Relaxed structures: Nb4N5

In Nb4N5, every N atom was replaced by C, O or P. Each began in the structure of Nb4N5, and the atoms and the lattice relaxed within its symmetry.

Nb4C5 (I4/m), relaxed in r2SCAN (VASP):
{"group": "I4/m", "cell": {"a": 7.066, "c": 4.39}, "sites": [["C", "2a", 0, 0, 0], ["C", "8h", 0.1074, 0.3079, 0.5], ["Nb", "8h", 0.1054, 0.2918, 0]]}

Nb4O5 (I4/m), unstable to distortion according to a learned potential, relaxed in PBEsol (VASP):
{"group": "I4/m", "cell": {"a": 6.75, "c": 4.24}, "sites": [["Nb", "8h", 0.0863, 0.3098, 0], ["O", "2a", 0, 0, 0], ["O", "8h", 0.1059, 0.2715, 0.5]]}

Nb4P5 (I4/m), relaxed in PBEsol (VASP):
{"group": "I4/m", "cell": {"a": 7.766, "c": 4.927}, "sites": [["Nb", "8h", 0.0837, 0.3076, 0], ["P", "2a", 0, 0, 0], ["P", "8h", 0.0927, 0.2704, 0.5]]}

Nb4C5 (I4/m), held on the lattice of Nb4N5, relaxed in r2SCAN (VASP):
{"group": "I4/m", "cell": {"a": 6.878, "c": 4.281}, "sites": [["C", "2a", 0, 0, 0], ["C", "8h", 0.103, 0.302, 0.5], ["Nb", "8h", 0.1047, 0.2945, 0]]}

Nb4C5 (I4/m), held on the lattice of Nb4N5, relaxed in PBEsol (VASP):
{"group": "I4/m", "cell": {"a": 6.821, "c": 4.262}, "sites": [["C", "2a", 0, 0, 0], ["C", "8h", 0.1006, 0.2981, 0.5], ["Nb", "8h", 0.1042, 0.2961, 0]]}
